NbMoSi2C4 (P3m1)

NbMoSi2C4 was derived from NbMoSi2C4 (P3m1; itself made from SiC by substitution) by rearranging the Si and Mo atoms into a pattern of space group P3m1.

How was it computed?
r2SCAN: meta-GGA DFT (VASP), gave the structure
HSE06: hybrid DFT (VASP), at the r2SCAN geometry
PBEsol: plane-wave DFT (GPAW), relaxed for itself

Computing times, on virtual CPUs of a shared Intel Xeon server
Method | k-points | One run
r2SCAN (VASP) | 13×13×2 | not given
r2SCAN (GPAW) | 13×13×2 | 6.6 min on 8 CPUs
PBEsol (GPAW) | 13×13×2 | 2.3 min on 8 CPUs
mBEEF (VASP) | 13×13×2 | not given
r2SCAN+rVV10 (VASP) | 13×13×2 | not given
HSE06 (VASP) | 12×12×2 | not given
One run is the wall time to compute the 16-atom cell from scratch, at fixed geometry with those k-points, plus any analysis of its bands, orbitals and charges, which differs between methods. HSE06 (VASP) takes its exact exchange from every second k-point along each axis.

The formation energy's elemental references include diamond-cubic C. HSE06 tends to make a metal's bands too wide and its moments too large, so a GGA is often nearer to measurement. The density of states is a broadened average over interpolated bands, and can be 20% or more from the value at the Fermi level itself. A review of the runs doubts the density of states, as the average over energy may be far from the value at the Fermi level itself, and can even change the other way.

Where are the atoms?
The crystal is trigonal (P3m1). Its primitive cell in extended XYZ format, in Å:
16
Lattice="3.1565 0 0 -1.5783 2.7336 0 0 0 22.096" pbc="T T T"
C 1.578 0.911 8.39
C 1.578 0.911 19.486
C 0 1.822 2.835
C 0 1.822 13.91
C 0 0 5.339
C 0 0 16.384
C 0 0 0.361
C 0 0 10.845
Si 1.578 0.911 10.34
Si 0 1.822 4.751
Si 0 1.822 15.867
Si 0 0 2.238
Mo 1.578 0.911 21.462
Mo 0 0 12.996
Nb 0 0 7.495
Nb 0 0 18.59

What does the calculation predict?
Method | Formation energy (eV/atom) | Volume per atom (Å³) | Density of states within 0.4 eV of E_F (states/eV per atom)
r2SCAN | 0.080 | 11.92 | 0.42
HSE06 | n/a | n/a | 0.32
PBEsol | 0.181 | 11.77 | 0.44

It has no band gap in r2SCAN, and the states at the Fermi level are mainly Mo d and Nb d. It has none in HSE06 either.

What is known of its stability?
At 0 K, the machine-learned potential PET-OMat-S finds no imaginary vibration in a supercell of 64 atoms. In r2SCAN another ordering, of space group P3m1, lies 49 meV/atom lower.